Crystal record: Zn5AgSi (P4/mmm)

This crystal was built from Pd5AgSi (P4/mmm) by replacing Pd by Zn.

We optimised the atoms and lattice with plane-wave r2SCAN in our DFT code, keeping the symmetry. For comparison we relaxed it with the hybrid HSE06 (our DFT code) and PBEsol (our DFT code).

Computing times, on virtual CPUs of a shared AMD EPYC server
Method | k-points | One run
r2SCAN (our DFT code) | 9×9×5 | 34 s on 1 CPU
PBEsol (our DFT code) | 9×9×5 | 26 s on 1 CPU
r2SCAN+SOC (our DFT code) | 9×9×5 | 72 s on 1 CPU
MS-PBEl (VASP) | 9×9×5 | not given
HSE06 (our DFT code) | 7×7×4 | 76 s on 2 CPUs
HISS (our DFT code) | 7×7×4 | 78 s on 2 CPUs
One run is the wall time to compute the 7-atom cell from scratch, at fixed geometry with those k-points, plus any analysis of its bands, orbitals and charges, which differs between methods.

The resistivity is only the part that phonons cause in a perfect, ordered crystal, by the Boltzmann equation with harmonic phonons and no thermal expansion. In tests, half of 74 compounds measured 1.1 to 2 times r2SCAN's value, or 1.2 to 2.1 times PBEsol's, in part from their defects. A quarter measured more, carbides often several times as much, and a few about a third less than was computed. The mean over directions is the inverse of the mean conductivity, and is near a polycrystal's value. HSE06 tends to make a metal's bands too wide and its moments too large, so a GGA is often nearer to measurement.

The crystal is tetragonal, P4/mmm (No. 123), with a = 3.991 Å, c = 6.877 Å. Its sites are Si 1b (0, 0, 1/2); Zn 1a (0, 0, 0), 4i (0, 1/2, 0.277); Ag 1c (1/2, 1/2, 0).

At 0 K, r2SCAN finds no imaginary vibration in a supercell of 126 atoms. In r2SCAN it is unstable against its elements.

Formation energy (eV/atom): r2SCAN gives 0.083, HSE06 gives 0.070, PBEsol gives 0.058
Volume per atom (Å³): r2SCAN gives 15.65, HSE06 gives 16.25, PBEsol gives 15.39
Resistivity from phonons at 300 K (mean over directions), in μΩ cm: r2SCAN gives 11.3, PBEsol gives 10.7
Bulk modulus (GPa): HSE06 gives 77, PBEsol gives 92

It has no band gap in r2SCAN, and the states at the Fermi level are mainly Zn s and Zn p. It has none in HSE06 or HISS either.